Relaxed structures: Ti3MoSi4

A uniaxial stress strained Ti3MoSi4 along [010]. Positive strain is tensile. Indices refer to the conventional cell of the ordered crystal (Pm). The atoms and the rest of the lattice relaxed, so that the only stress is the imposed one.

Ti3MoSi4 (Pm), +1% uniaxial strain along [010], relaxed in PBE (VASP):
{"group": "Pm", "cell": {"a": 4.966, "b": 3.703, "c": 6.406, "beta": 90.59}, "sites": [["Mo", "1b", 0.1274, 0.5, 0.8238], ["Si", "1a", 0.1443, 0, 0.5447], ["Si", "1a", 0.3573, 0, 0.0434], ["Si", "1b", 0.6457, 0.5, 0.9545], ["Si", "1b", 0.8561, 0.5, 0.4567], ["Ti", "1a", 0.6307, 0, 0.6745], ["Ti", "1a", 0.8676, 0, 0.1775], ["Ti", "1b", 0.371, 0.5, 0.3249]]}

Ti3MoSi4 (Pm), +2% uniaxial strain along [010], relaxed in PBE (VASP):
{"group": "Pm", "cell": {"a": 4.957, "b": 3.74, "c": 6.375, "beta": 90.57}, "sites": [["Mo", "1b", 0.1283, 0.5, 0.8237], ["Si", "1a", 0.1439, 0, 0.5449], ["Si", "1a", 0.3574, 0, 0.0429], ["Si", "1b", 0.6454, 0.5, 0.9548], ["Si", "1b", 0.8566, 0.5, 0.4569], ["Ti", "1a", 0.6315, 0, 0.6744], ["Ti", "1a", 0.8671, 0, 0.1773], ["Ti", "1b", 0.3699, 0.5, 0.3251]]}

Ti3MoSi4 (Pm), +3% uniaxial strain along [010], relaxed in PBE (VASP):
{"group": "Pm", "cell": {"a": 4.947, "b": 3.777, "c": 6.343, "beta": 90.56}, "sites": [["Mo", "1b", 0.1293, 0.5, 0.8235], ["Si", "1a", 0.1436, 0, 0.5453], ["Si", "1a", 0.3573, 0, 0.0423], ["Si", "1b", 0.6451, 0.5, 0.9551], ["Si", "1b", 0.8571, 0.5, 0.4571], ["Ti", "1a", 0.6323, 0, 0.6744], ["Ti", "1a", 0.8665, 0, 0.1771], ["Ti", "1b", 0.3688, 0.5, 0.3252]]}

Ti3MoSi4 (Pm), +3% uniaxial strain along [010], other dimensions held, relaxed in PBE (VASP):
{"group": "Pm", "cell": {"a": 4.975, "b": 3.777, "c": 6.437, "beta": 90.61}, "sites": [["Mo", "1b", 0.1283, 0.5, 0.8229], ["Si", "1a", 0.144, 0, 0.5453], ["Si", "1a", 0.3569, 0, 0.042], ["Si", "1b", 0.6454, 0.5, 0.9548], ["Si", "1b", 0.8571, 0.5, 0.4575], ["Ti", "1a", 0.632, 0, 0.675], ["Ti", "1a", 0.8667, 0, 0.1781], ["Ti", "1b", 0.3696, 0.5, 0.3244]]}
